Relaxed structures: Ru2Br3I3

Biaxial strain was applied to Ru2Br3I3 in the (100) plane. Positive strain is tensile. Indices refer to the conventional cell of the ordered crystal (Amm2). On the hexagonal axes of the simpler crystal in which Br and I aren't told apart, (100) is of the type {0001}. The atoms and the rest of the lattice relaxed, so that the only stress is the imposed one.

Ru2Br3I3 (Amm2), -1.2% biaxial strain in the (100) plane, relaxed in PBE+D3(BJ) (VASP):
{"group": "Amm2", "cell": {"a": 5.993, "b": 11.341, "c": 6.589}, "sites": [["Br", "2b", 0.5, 0, 0.6851], ["Br", "4d", 0, 0.1553, 0.8379], ["I", "2a", 0, 0, 0.3292], ["I", "4e", 0.5, 0.1675, 0.1567], ["Ru", "4c", 0.2488, 0, 0.9983]]}

Ru2Br3I3 (Amm2), +1.2% biaxial strain in the (100) plane, relaxed in PBE+D3(BJ) (VASP):
{"group": "Amm2", "cell": {"a": 5.959, "b": 11.617, "c": 6.749}, "sites": [["Br", "2b", 0.5, 0, 0.3083], ["Br", "4d", 0, 0.1516, 0.1592], ["I", "2a", 0, 0, 0.6769], ["I", "4e", 0.5, 0.1651, 0.8464], ["Ru", "4c", 0.2496, 0, 0.0018]]}

Ru2Br3I3 (Amm2), +2.4% biaxial strain in the (100) plane, relaxed in PBE+D3(BJ) (VASP):
{"group": "Amm2", "cell": {"a": 5.946, "b": 11.754, "c": 6.829}, "sites": [["Br", "2b", 0.5, 0, 0.3051], ["Br", "4d", 0, 0.1498, 0.1577], ["I", "2a", 0, 0, 0.6801], ["I", "4e", 0.5, 0.1638, 0.8479], ["Ru", "4c", 0.2502, 0, 0.0018]]}

Ru2Br3I3 (Amm2), +2.4% biaxial strain in the (100) plane, other dimensions held, relaxed in PBE+D3(BJ) (VASP):
{"group": "Amm2", "cell": {"a": 5.976, "b": 11.754, "c": 6.829}, "sites": [["Br", "2b", 0.5, 0, 0.3045], ["Br", "4d", 0, 0.1495, 0.1573], ["I", "2a", 0, 0, 0.6808], ["I", "4e", 0.5, 0.1634, 0.8482], ["Ru", "4c", 0.2501, 0, 0.0018]]}
